Relaxed structures: GaB4P5

In GaB4P5, every Ga atom was replaced by Al or In. Each began in the structure of GaB4P5, and the atoms and the lattice relaxed within its symmetry.

AlB4P5 (Cm), relaxed in PBEsol (VASP):
{"group": "Cm", "cell": {"a": 11.022, "b": 3.298, "c": 8.201, "beta": 118.74}, "sites": [["Al", "2a", 0.0015, 0, 0.0016], ["B", "2a", 0.1063, 0.5, 0.4217], ["B", "2a", 0.1924, 0, 0.7945], ["B", "2a", 0.3088, 0.5, 0.2068], ["B", "2a", 0.3926, 0, 0.5798], ["P", "2a", 0.0084, 0, 0.2879], ["P", "2a", 0.0944, 0.5, 0.6557], ["P", "2a", 0.2266, 0, 0.0562], ["P", "2a", 0.2957, 0.5, 0.4409], ["P", "2a", 0.3734, 0, 0.8047]]}

InB4P5 (Cm), relaxed in PBEsol (VASP):
{"group": "Cm", "cell": {"a": 11.167, "b": 3.315, "c": 8.353, "beta": 118.31}, "sites": [["B", "2a", 0.1077, 0.5, 0.4293], ["B", "2a", 0.1898, 0, 0.7926], ["B", "2a", 0.3122, 0.5, 0.2086], ["B", "2a", 0.3891, 0, 0.5729], ["In", "2a", 0.005, 0, 0.0064], ["P", "2a", 0.011, 0, 0.3025], ["P", "2a", 0.0913, 0.5, 0.6574], ["P", "2a", 0.2387, 0, 0.0578], ["P", "2a", 0.2934, 0.5, 0.4367], ["P", "2a", 0.3618, 0, 0.7857]]}
